Relaxed structures: Ni4Mn3Al

In Ni4Mn3Al, every Ni atom was replaced by Co, Ir or Pt. Each began in the structure of Ni4Mn3Al, and the atoms and the lattice relaxed within its symmetry.

Pt4Mn3Al (Im-3m), held on the lattice of Ni4Mn3Al, spin-polarized, relaxed in PBEsol:
{"group": "Im-3m", "cell": {"a": 5.732}, "sites": [["Al", "2a", 0, 0, 0], ["Mn", "6b", 0, 0, 0.5], ["Pt", "8c", 0.25, 0.25, 0.25]]}
